Relaxed structures: HfNb3C2N2

In HfNb3C2N2, one N atom in 8 was replaced by B, O or S. All runs used one cell of 32 atoms, in which the atoms and the lattice relaxed.

B substituting for N in HfNb3C2N2 (P-6m2), 1 in 8, relaxed in PBE:
{"group": "P3m1", "cell": {"a": 6.229, "c": 10.813}, "sites": [["B", "1a", 0, 0, 0.6335], ["C", "1a", 0, 0, 0.126], ["C", "1a", 0, 0, 0.8716], ["C", "3d", 0.5002, 0.0003, 0.1261], ["C", "3d", 0.5015, 0.0031, 0.8746], ["Hf", "1b", "1/3", "2/3", 0.4985], ["Hf", "3d", 0.3364, 0.1682, 0.5021], ["N", "1a", 0, 0, 0.3724], ["N", "3d", 0.0041, 0.5021, 0.3736], ["N", "3d", 0.5002, 0.0004, 0.6256], ["Nb", "1b", "1/3", "2/3", 0.0007], ["Nb", "1c", "2/3", "1/3", 0.2451], ["Nb", "1c", "2/3", "1/3", 0.7559], ["Nb", "3d", 0.1661, 0.3323, 0.2463], ["Nb", "3d", 0.1707, 0.3414, 0.7525], ["Nb", "3d", 0.3318, 0.1659, 0.998]]}

O substituting for N in HfNb3C2N2 (P-6m2), 1 in 8, relaxed in PBE:
{"group": "P3m1", "cell": {"a": 6.176, "c": 10.917}, "sites": [["C", "1a", 0, 0, 0.1273], ["C", "1a", 0, 0, 0.8714], ["C", "3d", 0.001, 0.5005, 0.8736], ["C", "3d", 0.5, 0, 0.1271], ["Hf", "1b", "1/3", "2/3", 0.5013], ["Hf", "3d", 0.3383, 0.1692, 0.4963], ["N", "1a", 0, 0, 0.3769], ["N", "3d", 0.0005, 0.5002, 0.6254], ["N", "3d", 0.5, 0.0001, 0.3744], ["Nb", "1b", "1/3", "2/3", 0.0013], ["Nb", "1c", "2/3", "1/3", 0.2448], ["Nb", "1c", "2/3", "1/3", 0.7525], ["Nb", "3d", 0.1665, 0.3329, 0.2466], ["Nb", "3d", 0.169, 0.338, 0.7569], ["Nb", "3d", 0.3331, 0.1665, 0.0003], ["O", "1a", 0, 0, 0.6227]]}

S substituting for N in HfNb3C2N2 (P-6m2), 1 in 8, relaxed in PBE:
{"group": "P3m1", "cell": {"a": 6.228, "c": 11.036}, "sites": [["C", "1a", 0, 0, 0.1265], ["C", "1a", 0, 0, 0.8774], ["C", "3d", 0.5001, 0.0002, 0.1271], ["C", "3d", 0.5018, 0.0037, 0.8771], ["Hf", "1b", "1/3", "2/3", 0.5053], ["Hf", "3d", 0.3491, 0.1746, 0.4877], ["N", "1a", 0, 0, 0.3707], ["N", "3d", 0.0004, 0.5002, 0.625], ["N", "3d", 0.0077, 0.5039, 0.3708], ["Nb", "1b", "1/3", "2/3", 0.0052], ["Nb", "1c", "2/3", "1/3", 0.2418], ["Nb", "1c", "2/3", "1/3", 0.7531], ["Nb", "3d", 0.1664, 0.3327, 0.2446], ["Nb", "3d", 0.1743, 0.3486, 0.7638], ["Nb", "3d", 0.3338, 0.1669, 0.001], ["S", "1a", 0, 0, 0.6286]]}
